Crystal record: Cd2Hg3Te5 (R3m)

The starting structure is that of HgTe (F-43m), with 2/5 of the Hg replaced by Cd in one ordered arrangement.

The geometry is from PBEsol (VASP, 450 eV cutoff) under symmetry constraints. Values from the machine-learned potential PET-OMat-S+D3(BJ) follow a separate relaxation.

Computing times, on virtual CPUs of a shared server
Method | k-points | One run
PBEsol (VASP) | 6×6×6 | 2.6 min on 2 CPUs
PET-OMat-S+D3(BJ) | n/a | under 1 s on 1 CPU
One run is the wall time to compute the 10-atom cell from scratch, at fixed geometry with those k-points, plus any analysis of its bands, orbitals and charges, which differs between methods.

Trigonal, R3m (No. 160, hexagonal axes), with a = 4.607 Å, c = 56.245 Å
Cd 3a (0, 0, 0.0000), 3a (0, 0, 0.7998)
Te 3a (0, 0, 0.0500), 3a (0, 0, 0.4502), 3a (0, 0, 0.8499), 3a (0, 0, 1/4), 3a (0, 0, 0.6502)
Hg 3a (0, 0, 0.4000), 3a (0, 0, 0.1999), 3a (0, 0, 0.6000)

Cd has 4 Te at 2.81 to 2.82 Å; Hg has 4 Te at 2.82 to 2.83 Å.

Property | PBEsol | PET-OMat-S+D3(BJ)
Formation energy (eV/atom) | −0.235 | −0.189
Bulk modulus (GPa) | n/a | 40

At 0 K, PBEsol finds no imaginary vibration at the zone centre.